Relaxed structures: BaYMn2O5

A uniaxial stress strained BaYMn2O5 along [001]. Positive strain is tensile. Indices refer to the conventional cell of the ordered crystal (P4/mmm). The atoms and the rest of the lattice relaxed, so that the only stress is the imposed one.

BaYMn2O5 (P4/mmm), -2.4% uniaxial strain along [001], spin-polarized, not the ground state, relaxed in PBEsol (VASP):
{"group": "P4/mmm", "cell": {"a": 3.875, "c": 7.206}, "sites": [["Ba", "1a", 0, 0, 0], ["Mn", "2h", 0.5, 0.5, 0.2784], ["O", "1c", 0.5, 0.5, 0], ["O", "4i", 0, 0.5, 0.3038], ["Y", "1b", 0, 0, 0.5]]}

BaYMn2O5 (P4/mmm), -1.2% uniaxial strain along [001], spin-polarized, not the ground state, relaxed in PBEsol (VASP):
{"group": "P4/mmm", "cell": {"a": 3.87, "c": 7.295}, "sites": [["Ba", "1a", 0, 0, 0], ["Mn", "2h", 0.5, 0.5, 0.2772], ["O", "1c", 0.5, 0.5, 0], ["O", "4i", 0, 0.5, 0.3049], ["Y", "1b", 0, 0, 0.5]]}

BaYMn2O5 (P4/mmm), +1.2% uniaxial strain along [001], spin-polarized, not the ground state, relaxed in PBEsol (VASP):
{"group": "P4/mmm", "cell": {"a": 3.872, "c": 7.472}, "sites": [["Ba", "1a", 0, 0, 0], ["Mn", "2h", 0.5, 0.5, 0.273], ["O", "1c", 0.5, 0.5, 0], ["O", "4i", 0, 0.5, 0.3087], ["Y", "1b", 0, 0, 0.5]]}

BaYMn2O5 (P4/mmm), +2.4% uniaxial strain along [001], spin-polarized, not the ground state, relaxed in PBEsol (VASP):
{"group": "P4/mmm", "cell": {"a": 3.865, "c": 7.561}, "sites": [["Ba", "1a", 0, 0, 0], ["Mn", "2h", 0.5, 0.5, 0.2721], ["O", "1c", 0.5, 0.5, 0], ["O", "4i", 0, 0.5, 0.3101], ["Y", "1b", 0, 0, 0.5]]}

BaYMn2O5 (P4/mmm), +2.4% uniaxial strain along [001], other dimensions held, spin-polarized, not the ground state, relaxed in PBEsol (VASP):
{"group": "P4/mmm", "cell": {"a": 3.876, "c": 7.561}, "sites": [["Ba", "1a", 0, 0, 0], ["Mn", "2h", 0.5, 0.5, 0.2718], ["O", "1c", 0.5, 0.5, 0], ["O", "4i", 0, 0.5, 0.3102], ["Y", "1b", 0, 0, 0.5]]}
